Relaxed structures: Sc2In2AlN5

Films of Sc2In2AlN5 with (010) faces were cut to different thicknesses. Each has the bulk's composition, and bare surfaces. Indices refer to the conventional cell of the ordered crystal (Imm2). The in-plane lattice was held at the bulk's, and all atoms relaxed.

The (010) surface of Sc2In2AlN5 (Imm2), 4.6 Å film, relaxed in PBE (VASP):
20
Lattice="15.9484 0 0 0 3.1923 0 0 0 15.2783" pbc="T T F"
In 14.302 1.596 6.332
N 0.04 0 6.357
N 12.635 0 6.37
Sc 1.595 1.596 6.392
N 3.185 0 6.492
In 4.869 1.596 6.549
N 6.613 0 6.641
Sc 11.079 1.596 6.613
N 9.451 0 6.767
Al 7.999 1.596 6.912
Al 0.025 0 8.367
N 1.477 1.596 8.511
N 14.587 1.596 8.638
Sc 3.105 0 8.665
In 12.843 0 8.729
N 11.16 1.596 8.786
In 6.327 0 8.947
Sc 9.569 0 8.886
N 4.661 1.596 8.909
N 8.014 1.596 8.921

The (010) surface of Sc2In2AlN5 (Imm2), 6.8 Å film, relaxed in PBE (VASP):
30
Lattice="15.9484 0 0 0 3.1923 0 0 0 17.5566" pbc="T T F"
N 12.668 0 6.443
In 4.808 1.596 6.423
N 3.148 0 6.496
N 6.615 0 6.501
In 14.351 1.596 6.499
N 0.047 0 6.645
N 9.468 0 6.573
Sc 1.564 1.596 6.614
Sc 11.075 1.596 6.557
Al 8.02 1.596 6.728
Sc 3.23 0 8.778
In 6.36 0 8.778
Sc 9.525 0 8.778
In 12.769 0 8.778
Al 15.941 0 8.778
N 1.549 1.596 8.778
N 4.72 1.596 8.778
N 8.025 1.596 8.778
N 11.068 1.596 8.778
N 14.535 1.596 8.778
Al 8.02 1.596 10.828
N 0.047 0 10.912
Sc 1.564 1.596 10.942
N 9.468 0 10.983
Sc 11.075 1.596 10.999
N 3.148 0 11.061
N 6.615 0 11.055
N 12.668 0 11.113
In 4.808 1.596 11.134
In 14.351 1.596 11.057

The (010) surface of Sc2In2AlN5 (Imm2), 9.1 Å film, relaxed in PBE (VASP):
40
Lattice="15.9484 0 0 0 3.1923 0 0 0 19.8349" pbc="T T F"
N 12.67 0 6.417
In 14.34 1.596 6.431
N 3.173 0 6.503
N 6.604 0 6.538
Sc 1.592 1.596 6.542
In 4.85 1.596 6.454
N 0.054 0 6.558
N 9.453 0 6.619
Sc 11.015 1.596 6.584
Al 8.027 1.596 6.782
Al 0.014 0 8.632
In 12.747 0 8.706
N 1.522 1.596 8.697
N 14.583 1.596 8.74
Sc 3.201 0 8.759
In 6.399 0 8.838
N 4.714 1.596 8.827
N 8.025 1.596 8.809
N 11.058 1.596 8.765
Sc 9.496 0 8.881
N 0.051 0 11.025
N 12.688 0 11.008
Sc 1.522 1.596 10.954
In 14.373 1.596 10.996
N 3.084 0 11.069
N 6.608 0 11.095
N 9.497 0 11.138
In 4.772 1.596 11.129
Sc 11.175 1.596 11.076
Al 7.988 1.596 11.203
Al 0.053 0 13.053
N 1.478 1.596 13.216
Sc 3.041 0 13.251
Sc 9.566 0 13.293
N 8.028 1.596 13.277
N 11.148 1.596 13.332
N 14.578 1.596 13.296
In 6.365 0 13.404
In 12.824 0 13.381
N 4.696 1.596 13.418
